Hexagonal Ca3Al from first principles

This crystal was built from Ca3Mg (P-6m2) by replacing Mg by Al.

The geometry is from r2SCAN (our DFT code, 500 eV cutoff) under symmetry constraints. Values from the hybrid HSE06 (our DFT code) follow a separate relaxation.

Computing times, on virtual CPUs of a shared AMD EPYC server
Method | k-points | One run
r2SCAN (our DFT code) | 11×11×3 | 34 s on 1 CPU
r2SCAN+D3(BJ) (VASP) | 11×11×3 | not given
HSE06 (our DFT code) | 9×9×3 | 66 s on 2 CPUs
One run is the wall time to compute the 4-atom cell from scratch, at fixed geometry with those k-points, plus any analysis of its bands, orbitals and charges, which differs between methods.

A machine-learned potential finds that this structure, once disturbed, distorts and gains at least 135 meV per atom. The plasma energy is the unscreened one, from the bands' slopes on the Fermi surface, which was sampled on a fine grid of its own, and not on the k-mesh. It is not the plasmon's energy, which is shifted by transitions between bands. Among metals that have been measured, Drude fits to optical data mostly come within 10% of such values for simple and noble metals. They are up to about 40% lower for transition metals and their compounds, and lower still for strongly correlated ones. The mean over directions is a root mean square. The product ρλ of resistivity and mean free path follows from the Fermi surface alone, which was sampled on a fine grid of its own, and not on the k-mesh. It assumes one mean free path λ for all electrons, and gives neither ρ nor λ by itself. The smaller it is, the less resistivity a thin film's or wire's surfaces add. As a guide to real films it is rough: among metals that have been measured, fits to resistivity against thickness match it for some, and are larger for most, at times tenfold. The mean over directions is a harmonic one, and can be far from the value in any one direction: here the values in the basal plane and along c differ by a factor of up to 1.6. HSE06 tends to make a metal's bands too wide and its moments too large, so a GGA is often nearer to measurement.

Property | r2SCAN | HSE06
Formation energy (eV/atom) | 0.049 | 0.056
Volume per atom (Å³) | 36.08 | 36.50
Drude plasma energy (mean over directions), in eV | 4.03 | n/a
Resistivity times mean free path, ρλ (mean over directions), in 10⁻¹⁶ Ω m² | 15.6 | n/a

It has no band gap in r2SCAN, and the states at the Fermi level are mainly Ca d, Al p and Ca s. It has none in HSE06 either. LDA in the program GPAW disagrees on the volume per atom, giving 32.46 Å³.

At 0 K, BEEF-vdW in the program VASP finds no imaginary vibration at the zone centre, though the machine-learned potential MACE-MPA-0 finds it unstable, with imaginary vibration in a supercell of 64 atoms (down to 106i cm⁻¹). In r2SCAN it is unstable against its elements.

{"space_group": "P-6m2 (No. 187)", "abc_angstrom": [3.824, 3.824, 11.397], "angles": [90, 90, 120], "sites": [["Al", "1f", 0.6667, 0.3333, 0.5], ["Ca", "1e", 0.6667, 0.3333, 0], ["Ca", "2g", 0, 0, 0.2939]]}